Relaxed structures: Y2CdGe2

In Y2CdGe2, one Cd atom in 6 was replaced by Ga or Au. All runs used one cell of 30 atoms, in which the atoms and the lattice relaxed.

Y2CdGe2 (P4/mbm), relaxed in PBEsol:
{"group": "P4/mbm", "cell": {"a": 7.213, "c": 4.154}, "sites": [["Cd", "2b", 0, 0, 0.5], ["Ge", "4h", 0.1223, 0.3777, 0.5], ["Y", "4g", 0.1779, 0.6779, 0]]}

Ga substituting for Cd in Y2CdGe2 (P4/mbm), 1 in 6, relaxed in PBEsol:
{"group": "P4/m", "cell": {"a": 7.181, "c": 12.482}, "sites": [["Cd", "1c", 0.5, 0.5, 0], ["Cd", "2g", 0, 0, 0.3439], ["Cd", "2h", 0.5, 0.5, 0.3309], ["Ga", "1a", 0, 0, 0], ["Ge", "4j", 0.1213, 0.3748, 0], ["Ge", "8l", 0.1226, 0.3767, 0.3325], ["Y", "4k", 0.1792, 0.6745, 0.5], ["Y", "8l", 0.1757, 0.6807, 0.1652]]}

Ga substituting for Cd in Y2CdGe2 (P4/mbm), 1 in 6, relaxed in r2SCAN:
{"group": "P4/m", "cell": {"a": 7.276, "c": 12.578}, "sites": [["Cd", "1c", 0.5, 0.5, 0], ["Cd", "2g", 0, 0, 0.3467], ["Cd", "2h", 0.5, 0.5, 0.3301], ["Ga", "1a", 0, 0, 0], ["Ge", "4j", 0.12, 0.3766, 0], ["Ge", "8l", 0.1207, 0.3777, 0.3323], ["Y", "4k", 0.1811, 0.6747, 0.5], ["Y", "8l", 0.1767, 0.6818, 0.1649]]}

Au substituting for Cd in Y2CdGe2 (P4/mbm), 1 in 6, relaxed in PBEsol:
{"group": "P4", "cell": {"a": 7.161, "c": 12.546}, "sites": [["Au", "1b", 0.5, 0.5, 0.1675], ["Cd", "1a", 0, 0, 0.1675], ["Cd", "1a", 0, 0, 0.4997], ["Cd", "1a", 0, 0, 0.8354], ["Cd", "1b", 0.5, 0.5, 0.5021], ["Cd", "1b", 0.5, 0.5, 0.8331], ["Ge", "4d", 0.1233, 0.6227, 0.8345], ["Ge", "4d", 0.1233, 0.6227, 0.5007], ["Ge", "4d", 0.1291, 0.6191, 0.1676], ["Y", "4d", 0.1768, 0.322, 0.6676], ["Y", "4d", 0.1783, 0.3248, 0.3334], ["Y", "4d", 0.1783, 0.3248, 0.0017]]}
